Relaxed structures: Ge5SSe3Te

Biaxial strain was applied to Ge5SSe3Te in the (0001) plane. Positive strain is tensile. The atoms and the rest of the lattice relaxed, so that the only stress is the imposed one.

Ge5SSe3Te (R3m), relaxed in HSEsol (our DFT code):
{"group": "R3m", "cell": {"a": 3.92, "c": 50.619}, "sites": [["Ge", "3a", 0, 0, 0.1935], ["Ge", "3a", 0, 0, 0.3992], ["Ge", "3a", 0, 0, 0.5926], ["Ge", "3a", 0, 0, 0.7989], ["Ge", "3a", 0, 0, 0.9994], ["S", "3a", 0, 0, 0.5034], ["Se", "3a", 0, 0, 0.1056], ["Se", "3a", 0, 0, 0.706], ["Se", "3a", 0, 0, 0.8997], ["Te", "3a", 0, 0, 0.3018]]}

Ge5SSe3Te (R3m), relaxed in LDA (SIESTA) (doubtful: it relaxed to a cell whose proportions differ from the given one's by over 8%):
{"group": "R3m", "cell": {"a": 3.95, "c": 49.271}, "sites": [["Ge", "3a", 0, 0, 0.0009], ["Ge", "3a", 0, 0, 0.194], ["Ge", "3a", 0, 0, 0.4005], ["Ge", "3a", 0, 0, 0.5934], ["Ge", "3a", 0, 0, 0.8004], ["S", "3a", 0, 0, 0.5018], ["Se", "3a", 0, 0, 0.1048], ["Se", "3a", 0, 0, 0.705], ["Se", "3a", 0, 0, 0.8982], ["Te", "3a", 0, 0, 0.301]]}

Ge5SSe3Te (R3m), -1% biaxial strain in the (0001) plane, relaxed in r2SCAN (our DFT code):
{"group": "R3m", "cell": {"a": 3.907, "c": 54.52}, "sites": [["Ge", "3a", 0, 0, 0.193], ["Ge", "3a", 0, 0, 0.3982], ["Ge", "3a", 0, 0, 0.5916], ["Ge", "3a", 0, 0, 0.7979], ["Ge", "3a", 0, 0, 0.9976], ["S", "3a", 0, 0, 0.5049], ["Se", "3a", 0, 0, 0.1067], ["Se", "3a", 0, 0, 0.7071], ["Se", "3a", 0, 0, 0.9008], ["Te", "3a", 0, 0, 0.3023]]}

Ge5SSe3Te (R3m), -1% biaxial strain in the (0001) plane, relaxed in PBEsol (our DFT code) (doubtful: it relaxed to a cell whose proportions differ from the given one's by over 8%):
{"group": "R3m", "cell": {"a": 3.902, "c": 49.965}, "sites": [["Ge", "3a", 0, 0, 0.0006], ["Ge", "3a", 0, 0, 0.1939], ["Ge", "3a", 0, 0, 0.4001], ["Ge", "3a", 0, 0, 0.5931], ["Ge", "3a", 0, 0, 0.7998], ["S", "3a", 0, 0, 0.5024], ["Se", "3a", 0, 0, 0.105], ["Se", "3a", 0, 0, 0.7054], ["Se", "3a", 0, 0, 0.8985], ["Te", "3a", 0, 0, 0.3013]]}

Ge5SSe3Te (R3m), -1% biaxial strain in the (0001) plane, relaxed in HSEsol (our DFT code):
{"group": "R3m", "cell": {"a": 3.879, "c": 51.233}, "sites": [["Ge", "3a", 0, 0, 0.0007], ["Ge", "3a", 0, 0, 0.2012], ["Ge", "3a", 0, 0, 0.4075], ["Ge", "3a", 0, 0, 0.6009], ["Ge", "3a", 0, 0, 0.8065], ["S", "3a", 0, 0, 0.4965], ["Se", "3a", 0, 0, 0.1003], ["Se", "3a", 0, 0, 0.2939], ["Se", "3a", 0, 0, 0.8943], ["Te", "3a", 0, 0, 0.6982]]}

Ge5SSe3Te (R3m), -1% biaxial strain in the (0001) plane, relaxed in HSE06 (our DFT code):
{"group": "R3m", "cell": {"a": 3.909, "c": 53.173}, "sites": [["Ge", "3a", 0, 0, 0.1932], ["Ge", "3a", 0, 0, 0.3985], ["Ge", "3a", 0, 0, 0.5921], ["Ge", "3a", 0, 0, 0.7982], ["Ge", "3a", 0, 0, 0.9984], ["S", "3a", 0, 0, 0.5043], ["Se", "3a", 0, 0, 0.1061], ["Se", "3a", 0, 0, 0.7066], ["Se", "3a", 0, 0, 0.9004], ["Te", "3a", 0, 0, 0.3022]]}

Ge5SSe3Te (R3m), -1% biaxial strain in the (0001) plane, relaxed in LDA (SIESTA) (doubtful: it relaxed to a cell whose proportions differ from the given one's by over 8%):
{"group": "R3m", "cell": {"a": 3.91, "c": 49.857}, "sites": [["Ge", "3a", 0, 0, 0.0007], ["Ge", "3a", 0, 0, 0.1939], ["Ge", "3a", 0, 0, 0.4004], ["Ge", "3a", 0, 0, 0.5933], ["Ge", "3a", 0, 0, 0.8002], ["S", "3a", 0, 0, 0.5019], ["Se", "3a", 0, 0, 0.1049], ["Se", "3a", 0, 0, 0.7052], ["Se", "3a", 0, 0, 0.8983], ["Te", "3a", 0, 0, 0.3011]]}

Ge5SSe3Te (R3m), -0.5% biaxial strain in the (0001) plane, relaxed in r2SCAN (our DFT code):
{"group": "R3m", "cell": {"a": 3.926, "c": 53.951}, "sites": [["Ge", "3a", 0, 0, 0.193], ["Ge", "3a", 0, 0, 0.3982], ["Ge", "3a", 0, 0, 0.5918], ["Ge", "3a", 0, 0, 0.7979], ["Ge", "3a", 0, 0, 0.9979], ["S", "3a", 0, 0, 0.5047], ["Se", "3a", 0, 0, 0.1065], ["Se", "3a", 0, 0, 0.707], ["Se", "3a", 0, 0, 0.9007], ["Te", "3a", 0, 0, 0.3023]]}

Ge5SSe3Te (R3m), -0.5% biaxial strain in the (0001) plane, relaxed in PBEsol (our DFT code) (doubtful: it relaxed to a cell whose proportions differ from the given one's by over 8%):
{"group": "R3m", "cell": {"a": 3.922, "c": 49.708}, "sites": [["Ge", "3a", 0, 0, 0.0007], ["Ge", "3a", 0, 0, 0.1939], ["Ge", "3a", 0, 0, 0.4002], ["Ge", "3a", 0, 0, 0.5931], ["Ge", "3a", 0, 0, 0.7998], ["S", "3a", 0, 0, 0.5023], ["Se", "3a", 0, 0, 0.1049], ["Se", "3a", 0, 0, 0.7053], ["Se", "3a", 0, 0, 0.8985], ["Te", "3a", 0, 0, 0.3012]]}

Ge5SSe3Te (R3m), -0.5% biaxial strain in the (0001) plane, relaxed in HSEsol (our DFT code):
{"group": "R3m", "cell": {"a": 3.899, "c": 50.958}, "sites": [["Ge", "3a", 0, 0, 0.1935], ["Ge", "3a", 0, 0, 0.3991], ["Ge", "3a", 0, 0, 0.5925], ["Ge", "3a", 0, 0, 0.7988], ["Ge", "3a", 0, 0, 0.9994], ["S", "3a", 0, 0, 0.5035], ["Se", "3a", 0, 0, 0.1056], ["Se", "3a", 0, 0, 0.706], ["Se", "3a", 0, 0, 0.8997], ["Te", "3a", 0, 0, 0.3018]]}

Ge5SSe3Te (R3m), -0.5% biaxial strain in the (0001) plane, relaxed in HSE06 (our DFT code):
{"group": "R3m", "cell": {"a": 3.929, "c": 52.795}, "sites": [["Ge", "3a", 0, 0, 0.1932], ["Ge", "3a", 0, 0, 0.3985], ["Ge", "3a", 0, 0, 0.5922], ["Ge", "3a", 0, 0, 0.7982], ["Ge", "3a", 0, 0, 0.9986], ["S", "3a", 0, 0, 0.5042], ["Se", "3a", 0, 0, 0.106], ["Se", "3a", 0, 0, 0.7064], ["Se", "3a", 0, 0, 0.9005], ["Te", "3a", 0, 0, 0.3022]]}

Ge5SSe3Te (R3m), -0.5% biaxial strain in the (0001) plane, relaxed in LDA (SIESTA) (doubtful: it relaxed to a cell whose proportions differ from the given one's by over 8%):
{"group": "R3m", "cell": {"a": 3.93, "c": 49.586}, "sites": [["Ge", "3a", 0, 0, 0.1997], ["Ge", "3a", 0, 0, 0.4066], ["Ge", "3a", 0, 0, 0.5996], ["Ge", "3a", 0, 0, 0.806], ["Ge", "3a", 0, 0, 0.9992], ["S", "3a", 0, 0, 0.4981], ["Se", "3a", 0, 0, 0.1017], ["Se", "3a", 0, 0, 0.2949], ["Se", "3a", 0, 0, 0.8951], ["Te", "3a", 0, 0, 0.6989]]}

Ge5SSe3Te (R3m), +0.5% biaxial strain in the (0001) plane, relaxed in r2SCAN (our DFT code):
{"group": "R3m", "cell": {"a": 3.966, "c": 52.94}, "sites": [["Ge", "3a", 0, 0, 0.0017], ["Ge", "3a", 0, 0, 0.2021], ["Ge", "3a", 0, 0, 0.4081], ["Ge", "3a", 0, 0, 0.6018], ["Ge", "3a", 0, 0, 0.8071], ["S", "3a", 0, 0, 0.4955], ["Se", "3a", 0, 0, 0.0994], ["Se", "3a", 0, 0, 0.2933], ["Se", "3a", 0, 0, 0.8937], ["Te", "3a", 0, 0, 0.6975]]}

Ge5SSe3Te (R3m), +0.5% biaxial strain in the (0001) plane, relaxed in PBEsol (our DFT code):
{"group": "R3m", "cell": {"a": 3.961, "c": 49.202}, "sites": [["Ge", "3a", 0, 0, 0.2001], ["Ge", "3a", 0, 0, 0.4069], ["Ge", "3a", 0, 0, 0.5998], ["Ge", "3a", 0, 0, 0.8061], ["Ge", "3a", 0, 0, 0.9992], ["S", "3a", 0, 0, 0.4977], ["Se", "3a", 0, 0, 0.1016], ["Se", "3a", 0, 0, 0.2947], ["Se", "3a", 0, 0, 0.8951], ["Te", "3a", 0, 0, 0.6988]]}

Ge5SSe3Te (R3m), +0.5% biaxial strain in the (0001) plane, relaxed in HSEsol (our DFT code):
{"group": "R3m", "cell": {"a": 3.938, "c": 50.386}, "sites": [["Ge", "3a", 0, 0, 0.0004], ["Ge", "3a", 0, 0, 0.2011], ["Ge", "3a", 0, 0, 0.4074], ["Ge", "3a", 0, 0, 0.6008], ["Ge", "3a", 0, 0, 0.8065], ["S", "3a", 0, 0, 0.4966], ["Se", "3a", 0, 0, 0.1004], ["Se", "3a", 0, 0, 0.2941], ["Se", "3a", 0, 0, 0.8945], ["Te", "3a", 0, 0, 0.6982]]}

Ge5SSe3Te (R3m), +0.5% biaxial strain in the (0001) plane, relaxed in HSE06 (our DFT code):
{"group": "R3m", "cell": {"a": 3.968, "c": 52.074}, "sites": [["Ge", "3a", 0, 0, 0.1932], ["Ge", "3a", 0, 0, 0.3985], ["Ge", "3a", 0, 0, 0.5923], ["Ge", "3a", 0, 0, 0.7982], ["Ge", "3a", 0, 0, 0.9988], ["S", "3a", 0, 0, 0.5041], ["Se", "3a", 0, 0, 0.1059], ["Se", "3a", 0, 0, 0.7063], ["Se", "3a", 0, 0, 0.9004], ["Te", "3a", 0, 0, 0.3022]]}

Ge5SSe3Te (R3m), +0.5% biaxial strain in the (0001) plane, relaxed in LDA (SIESTA) (doubtful: it relaxed to a cell whose proportions differ from the given one's by over 8%):
{"group": "R3m", "cell": {"a": 3.97, "c": 49.044}, "sites": [["Ge", "3a", 0, 0, 0.1997], ["Ge", "3a", 0, 0, 0.4066], ["Ge", "3a", 0, 0, 0.5995], ["Ge", "3a", 0, 0, 0.806], ["Ge", "3a", 0, 0, 0.999], ["S", "3a", 0, 0, 0.4982], ["Se", "3a", 0, 0, 0.1019], ["Se", "3a", 0, 0, 0.2949], ["Se", "3a", 0, 0, 0.8953], ["Te", "3a", 0, 0, 0.699]]}

Ge5SSe3Te (R3m), +1% biaxial strain in the (0001) plane, relaxed in r2SCAN (our DFT code):
{"group": "R3m", "cell": {"a": 3.986, "c": 52.588}, "sites": [["Ge", "3a", 0, 0, 0.0015], ["Ge", "3a", 0, 0, 0.202], ["Ge", "3a", 0, 0, 0.4081], ["Ge", "3a", 0, 0, 0.6017], ["Ge", "3a", 0, 0, 0.8071], ["S", "3a", 0, 0, 0.4956], ["Se", "3a", 0, 0, 0.0994], ["Se", "3a", 0, 0, 0.2933], ["Se", "3a", 0, 0, 0.8937], ["Te", "3a", 0, 0, 0.6976]]}

Ge5SSe3Te (R3m), +1% biaxial strain in the (0001) plane, relaxed in PBEsol (our DFT code):
{"group": "R3m", "cell": {"a": 3.981, "c": 48.945}, "sites": [["Ge", "3a", 0, 0, 0.0009], ["Ge", "3a", 0, 0, 0.1939], ["Ge", "3a", 0, 0, 0.4003], ["Ge", "3a", 0, 0, 0.5932], ["Ge", "3a", 0, 0, 0.7999], ["S", "3a", 0, 0, 0.5022], ["Se", "3a", 0, 0, 0.1048], ["Se", "3a", 0, 0, 0.7052], ["Se", "3a", 0, 0, 0.8984], ["Te", "3a", 0, 0, 0.3012]]}

Ge5SSe3Te (R3m), +1% biaxial strain in the (0001) plane, relaxed in HSEsol (our DFT code):
{"group": "R3m", "cell": {"a": 3.957, "c": 50.103}, "sites": [["Ge", "3a", 0, 0, 0.1935], ["Ge", "3a", 0, 0, 0.3992], ["Ge", "3a", 0, 0, 0.5926], ["Ge", "3a", 0, 0, 0.7989], ["Ge", "3a", 0, 0, 0.9996], ["S", "3a", 0, 0, 0.5033], ["Se", "3a", 0, 0, 0.1055], ["Se", "3a", 0, 0, 0.7059], ["Se", "3a", 0, 0, 0.8996], ["Te", "3a", 0, 0, 0.3018]]}

Ge5SSe3Te (R3m), +1% biaxial strain in the (0001) plane, relaxed in HSE06 (our DFT code):
{"group": "R3m", "cell": {"a": 3.988, "c": 51.741}, "sites": [["Ge", "3a", 0, 0, 0.0011], ["Ge", "3a", 0, 0, 0.2017], ["Ge", "3a", 0, 0, 0.4077], ["Ge", "3a", 0, 0, 0.6015], ["Ge", "3a", 0, 0, 0.8068], ["S", "3a", 0, 0, 0.496], ["Se", "3a", 0, 0, 0.0996], ["Se", "3a", 0, 0, 0.2937], ["Se", "3a", 0, 0, 0.8941], ["Te", "3a", 0, 0, 0.6978]]}

Ge5SSe3Te (R3m), +1% biaxial strain in the (0001) plane, relaxed in LDA (SIESTA):
{"group": "R3m", "cell": {"a": 3.989, "c": 48.765}, "sites": [["Ge", "3a", 0, 0, 0.1996], ["Ge", "3a", 0, 0, 0.4065], ["Ge", "3a", 0, 0, 0.5994], ["Ge", "3a", 0, 0, 0.806], ["Ge", "3a", 0, 0, 0.999], ["S", "3a", 0, 0, 0.4983], ["Se", "3a", 0, 0, 0.1019], ["Se", "3a", 0, 0, 0.295], ["Se", "3a", 0, 0, 0.8953], ["Te", "3a", 0, 0, 0.6991]]}

Ge5SSe3Te (R3m), +1% biaxial strain in the (0001) plane, other dimensions held, relaxed in r2SCAN (our DFT code):
{"group": "R3m", "cell": {"a": 3.986, "c": 53.439}, "sites": [["Ge", "3a", 0, 0, 0.0021], ["Ge", "3a", 0, 0, 0.2022], ["Ge", "3a", 0, 0, 0.4082], ["Ge", "3a", 0, 0, 0.6019], ["Ge", "3a", 0, 0, 0.8071], ["S", "3a", 0, 0, 0.4952], ["Se", "3a", 0, 0, 0.0991], ["Se", "3a", 0, 0, 0.2931], ["Se", "3a", 0, 0, 0.8935], ["Te", "3a", 0, 0, 0.6976]]}

Ge5SSe3Te (R3m), +1% biaxial strain in the (0001) plane, other dimensions held, relaxed in PBEsol (our DFT code):
{"group": "R3m", "cell": {"a": 3.981, "c": 49.452}, "sites": [["Ge", "3a", 0, 0, 0.0006], ["Ge", "3a", 0, 0, 0.1938], ["Ge", "3a", 0, 0, 0.4], ["Ge", "3a", 0, 0, 0.593], ["Ge", "3a", 0, 0, 0.7997], ["S", "3a", 0, 0, 0.5025], ["Se", "3a", 0, 0, 0.105], ["Se", "3a", 0, 0, 0.7054], ["Se", "3a", 0, 0, 0.8986], ["Te", "3a", 0, 0, 0.3014]]}

Ge5SSe3Te (R3m), +1% biaxial strain in the (0001) plane, other dimensions held, relaxed in HSEsol (our DFT code):
{"group": "R3m", "cell": {"a": 3.957, "c": 50.692}, "sites": [["Ge", "3a", 0, 0, 0.1934], ["Ge", "3a", 0, 0, 0.399], ["Ge", "3a", 0, 0, 0.5925], ["Ge", "3a", 0, 0, 0.7987], ["Ge", "3a", 0, 0, 0.9994], ["S", "3a", 0, 0, 0.5036], ["Se", "3a", 0, 0, 0.1057], ["Se", "3a", 0, 0, 0.706], ["Se", "3a", 0, 0, 0.8999], ["Te", "3a", 0, 0, 0.302]]}

Ge5SSe3Te (R3m), +1% biaxial strain in the (0001) plane, other dimensions held, relaxed in HSE06 (our DFT code):
{"group": "R3m", "cell": {"a": 3.988, "c": 52.412}, "sites": [["Ge", "3a", 0, 0, 0.0014], ["Ge", "3a", 0, 0, 0.202], ["Ge", "3a", 0, 0, 0.4078], ["Ge", "3a", 0, 0, 0.6016], ["Ge", "3a", 0, 0, 0.807], ["S", "3a", 0, 0, 0.4958], ["Se", "3a", 0, 0, 0.0994], ["Se", "3a", 0, 0, 0.2935], ["Se", "3a", 0, 0, 0.8939], ["Te", "3a", 0, 0, 0.6977]]}

Ge5SSe3Te (R3m), +1% biaxial strain in the (0001) plane, other dimensions held, relaxed in LDA (SIESTA) (doubtful: it relaxed to a cell whose proportions differ from the given one's by over 8%):
{"group": "R3m", "cell": {"a": 3.989, "c": 49.271}, "sites": [["Ge", "3a", 0, 0, 0.1998], ["Ge", "3a", 0, 0, 0.4067], ["Ge", "3a", 0, 0, 0.5997], ["Ge", "3a", 0, 0, 0.8061], ["Ge", "3a", 0, 0, 0.9992], ["S", "3a", 0, 0, 0.498], ["Se", "3a", 0, 0, 0.1017], ["Se", "3a", 0, 0, 0.2948], ["Se", "3a", 0, 0, 0.8951], ["Te", "3a", 0, 0, 0.6989]]}
